Relaxed structures: BeCdHgSe3

In BeCdHgSe3, one Hg atom in 4 was replaced by Ga or Au. All runs used one cell of 24 atoms, in which the atoms and the lattice relaxed.

Ga substituting for Hg in BeCdHgSe3 (P3m1), 1 in 4, relaxed in r2SCAN:
{"group": "P3m1", "cell": {"a": 8.149, "c": 10.347}, "sites": [["Be", "1c", "2/3", "1/3", 0.991], ["Be", "3d", 0.1675, 0.335, 0.9998], ["Cd", "1b", "1/3", "2/3", 0.692], ["Cd", "3d", 0.3305, 0.1653, 0.6709], ["Ga", "1a", 0, 0, 0.3237], ["Hg", "3d", 0.0125, 0.5063, 0.3064], ["Se", "1a", 0, 0, 0.0771], ["Se", "1b", "1/3", "2/3", 0.4379], ["Se", "1c", "2/3", "1/3", 0.7771], ["Se", "3d", 0.0001, 0.5, 0.053], ["Se", "3d", 0.1628, 0.3256, 0.7883], ["Se", "3d", 0.3183, 0.1592, 0.4153]]}

Ga substituting for Hg in BeCdHgSe3 (P3m1), 1 in 4, relaxed in PBEsol:
{"group": "P3m1", "cell": {"a": 8.087, "c": 10.256}, "sites": [["Be", "1c", "2/3", "1/3", 0.9934], ["Be", "3d", 0.1668, 0.3336, 0.0008], ["Cd", "1b", "1/3", "2/3", 0.6912], ["Cd", "3d", 0.3313, 0.1657, 0.6713], ["Ga", "1a", 0, 0, 0.323], ["Hg", "3d", 0.0114, 0.5057, 0.3065], ["Se", "1a", 0, 0, 0.0741], ["Se", "1b", "1/3", "2/3", 0.4364], ["Se", "1c", "2/3", "1/3", 0.7782], ["Se", "3d", 0.1629, 0.3258, 0.7878], ["Se", "3d", 0.3206, 0.1603, 0.4156], ["Se", "3d", 0.5001, 0.0002, 0.0525]]}

Ga substituting for Hg in BeCdHgSe3 (P3m1), 1 in 4, relaxed in r2SCAN+D3(BJ):
{"group": "P3m1", "cell": {"a": 8.081, "c": 10.323}, "sites": [["Be", "1c", "2/3", "1/3", 0.9917], ["Be", "3d", 0.1669, 0.3339, 0.0003], ["Cd", "1b", "1/3", "2/3", 0.6934], ["Cd", "3d", 0.3309, 0.1655, 0.6698], ["Ga", "1a", 0, 0, 0.3238], ["Hg", "3d", 0.0141, 0.5071, 0.305], ["Se", "1a", 0, 0, 0.0775], ["Se", "1b", "1/3", "2/3", 0.4399], ["Se", "1c", "2/3", "1/3", 0.7779], ["Se", "3d", 0.1623, 0.3245, 0.7892], ["Se", "3d", 0.3193, 0.1597, 0.4152], ["Se", "3d", 0.5001, 0.0001, 0.0525]]}

Au substituting for Hg in BeCdHgSe3 (P3m1), 1 in 4, spin-polarized, relaxed in r2SCAN:
{"group": "P3m1", "cell": {"a": 8.086, "c": 10.388}, "sites": [["Au", "1a", 0, 0, 0.2983], ["Be", "1c", "2/3", "1/3", 0.998], ["Be", "3d", 0.1645, 0.3289, 0.998], ["Cd", "1b", "1/3", "2/3", 0.6765], ["Cd", "3d", 0.3332, 0.1666, 0.6753], ["Hg", "3d", 0.5021, 0.0043, 0.3097], ["Se", "1a", 0, 0, 0.0574], ["Se", "1b", "1/3", "2/3", 0.4262], ["Se", "1c", "2/3", "1/3", 0.786], ["Se", "3d", 0.1667, 0.3334, 0.7867], ["Se", "3d", 0.3198, 0.1599, 0.4244], ["Se", "3d", 0.5006, 0.0011, 0.0584]]}

Au substituting for Hg in BeCdHgSe3 (P3m1), 1 in 4, spin-polarized, relaxed in PBEsol:
{"group": "P3m1", "cell": {"a": 8.029, "c": 10.281}, "sites": [["Au", "1a", 0, 0, 0.2981], ["Be", "1c", "2/3", "1/3", 0.9993], ["Be", "3d", 0.1649, 0.3297, 0.9996], ["Cd", "1b", "1/3", "2/3", 0.6763], ["Cd", "3d", 0.3331, 0.1666, 0.675], ["Hg", "3d", 0.5027, 0.0054, 0.3106], ["Se", "1a", 0, 0, 0.0566], ["Se", "1b", "1/3", "2/3", 0.4252], ["Se", "1c", "2/3", "1/3", 0.7857], ["Se", "3d", 0.1667, 0.3335, 0.7866], ["Se", "3d", 0.3185, 0.1592, 0.4233], ["Se", "3d", 0.5005, 0.001, 0.0579]]}

Au substituting for Hg in BeCdHgSe3 (P3m1), 1 in 4, spin-polarized, relaxed in r2SCAN+D3(BJ):
{"group": "P3m1", "cell": {"a": 8.02, "c": 10.363}, "sites": [["Au", "1a", 0, 0, 0.2967], ["Be", "1c", "2/3", "1/3", 0.9986], ["Be", "3d", 0.1647, 0.3293, 0.9985], ["Cd", "1b", "1/3", "2/3", 0.6756], ["Cd", "3d", 0.3333, 0.1666, 0.6748], ["Hg", "3d", 0.5024, 0.0049, 0.3088], ["Se", "1a", 0, 0, 0.0569], ["Se", "1b", "1/3", "2/3", 0.4263], ["Se", "1c", "2/3", "1/3", 0.787], ["Se", "3d", 0.1668, 0.3336, 0.7875], ["Se", "3d", 0.3195, 0.1598, 0.425], ["Se", "3d", 0.5005, 0.001, 0.0583]]}
